Relaxed structures: InP

A uniaxial stress strained InP along [110]. Positive strain is tensile. The atoms and the rest of the lattice relaxed, so that the only stress is the imposed one.

InP (F-43m), relaxed in rVV10 (Quantum ESPRESSO):
{"group": "F-43m", "cell": {"a": 5.965}, "sites": [["In", "4a", 0, 0, 0], ["P", "4c", 0.25, 0.25, 0.25]]}

InP (F-43m), relaxed in optB88-vdW (CP2K):
{"group": "F-43m", "cell": {"a": 5.977}, "sites": [["In", "4a", 0, 0, 0], ["P", "4c", 0.25, 0.25, 0.25]]}

InP (F-43m), -0.75% uniaxial strain along [110], relaxed in PBEsol (VASP):
{"group": "Imm2", "cell": {"a": 4.126, "b": 4.157, "c": 5.903}, "sites": [["In", "2a", 0, 0, 0.0006], ["P", "2b", 0, 0.5, 0.2494]]}

InP (F-43m), -0.75% uniaxial strain along [110], relaxed in optB88-vdW (CP2K):
{"group": "Imm2", "cell": {"a": 4.195, "b": 4.226, "c": 6.001}, "sites": [["In", "2a", 0, 0, 0.0006], ["P", "2b", 0, 0.5, 0.2494]]}

InP (F-43m), -1.5% uniaxial strain along [110], relaxed in PBEsol (VASP):
{"group": "Imm2", "cell": {"a": 4.095, "b": 4.158, "c": 5.927}, "sites": [["In", "2a", 0, 0, 0.0013], ["P", "2b", 0, 0.5, 0.2487]]}

InP (F-43m), -1.5% uniaxial strain along [110], relaxed in optB88-vdW (CP2K):
{"group": "Imm2", "cell": {"a": 4.163, "b": 4.227, "c": 6.024}, "sites": [["In", "2a", 0, 0, 0.0012], ["P", "2b", 0, 0.5, 0.2488]]}

InP (F-43m), -2.25% uniaxial strain along [110], relaxed in PBEsol (VASP):
{"group": "Imm2", "cell": {"a": 4.064, "b": 4.159, "c": 5.951}, "sites": [["In", "2a", 0, 0, 0.002], ["P", "2b", 0, 0.5, 0.248]]}

InP (F-43m), -2.25% uniaxial strain along [110], relaxed in rVV10 (Quantum ESPRESSO):
{"group": "Imm2", "cell": {"a": 4.123, "b": 4.219, "c": 6.036}, "sites": [["In", "2a", 0, 0, 0.0019], ["P", "2b", 0, 0.5, 0.2481]]}

InP (F-43m), -2.25% uniaxial strain along [110], relaxed in optB88-vdW (CP2K):
{"group": "Imm2", "cell": {"a": 4.131, "b": 4.227, "c": 6.048}, "sites": [["In", "2a", 0, 0, 0.0019], ["P", "2b", 0, 0.5, 0.2481]]}

InP (F-43m), -2.25% uniaxial strain along [110], other dimensions held, relaxed in PBEsol (VASP):
{"group": "Imm2", "cell": {"a": 4.064, "b": 4.157, "c": 5.879}, "sites": [["In", "2a", 0, 0, 0.998], ["P", "2b", 0, 0.5, 0.752]]}

InP (F-43m), -2.25% uniaxial strain along [110], other dimensions held, relaxed in optB88-vdW (CP2K):
{"group": "Imm2", "cell": {"a": 4.131, "b": 4.226, "c": 5.977}, "sites": [["In", "2a", 0, 0, 0.9981], ["P", "2b", 0, 0.5, 0.7519]]}
